MnFe4PdNi4 (P4mm)

The starting structure is that of NiFe (P4/mmm), with 1/5 of the Fe replaced by Mn and 1/5 of the Ni replaced by Pd in one ordered arrangement.

How was it computed?
PBEsol: plane-wave DFT (our DFT code), gave the structure
SevenNet-0: machine-learned potential, relaxed for itself
r2SCAN: meta-GGA DFT (VASP), at the PBEsol geometry
SCAN+rVV10: meta-GGA DFT (VASP), at the PBEsol geometry

Computing times, on virtual CPUs of a shared AMD EPYC server
Method | k-points | One run
PBEsol (our DFT code) | 14×14×2 | 1.8 min on 4 CPUs
r2SCAN (VASP) | 14×14×2 | not given
SCAN+rVV10 (VASP) | 14×14×2 | not given
HSE06 (our DFT code) | 13×13×2 | 4.5 min on 16 CPUs
SevenNet-0 | n/a | under 1 s on 1 CPU
PBEsol+DMFT (w2dynamics) | 16×16×2 | not given
One run is the wall time to compute the 10-atom cell from scratch, at fixed geometry with those k-points, plus any analysis of its bands, orbitals and charges, which differs between methods. DMFT's k-points and times are for primitive cells, which can have fewer atoms, and one run covers its bands and all the iterations of its loop.

The formation energy's elemental references include antiferromagnetic fcc Mn. SCAN+rVV10 is the meta-GGA SCAN with nonlocal correlation for dispersion forces. The density of states is a broadened average over interpolated bands, and can be 20% or more from the value at the Fermi level itself. Bulk MnFe4PdNi4 was computed with parallel spins. At its relaxed geometry under PBEsol, the lower of two antiparallel starts ends within 15 meV per magnetic atom, so the true order is left open.

Where are the atoms?
data_MnFe4PdNi4
_symmetry_space_group_name_H-M 'P4mm'
_symmetry_Int_Tables_number 99
_cell_length_a 2.543
_cell_length_b 2.543
_cell_length_c 17.654
_cell_angle_alpha 90
_cell_angle_beta 90
_cell_angle_gamma 90
loop_
_atom_site_label
_atom_site_fract_x
_atom_site_fract_y
_atom_site_fract_z
Mn1 0 0 0.3885
Fe1 0 0 0.9998
Fe2 0 0 0.1938
Fe3 0 0 0.6121
Fe4 0 0 0.8058
Ni1 0.5 0.5 0.0968
Ni2 0.5 0.5 0.2901
Ni3 0.5 0.5 0.7085
Ni4 0.5 0.5 0.9029
Pd1 0.5 0.5 0.5017

What is known of its stability?
At 0 K, PBEsol finds no imaginary vibration at the zone centre.

What does the calculation predict?
Property | Method and value
Formation energy (eV/atom) | PBEsol gives 0.000, SevenNet-0 gives 0.020
Bulk modulus (GPa) | SevenNet-0 gives 188
Density of states within 0.4 eV of E_F (states/eV per atom) | PBEsol gives 0.94, r2SCAN gives 0.61, SCAN+rVV10 gives 0.61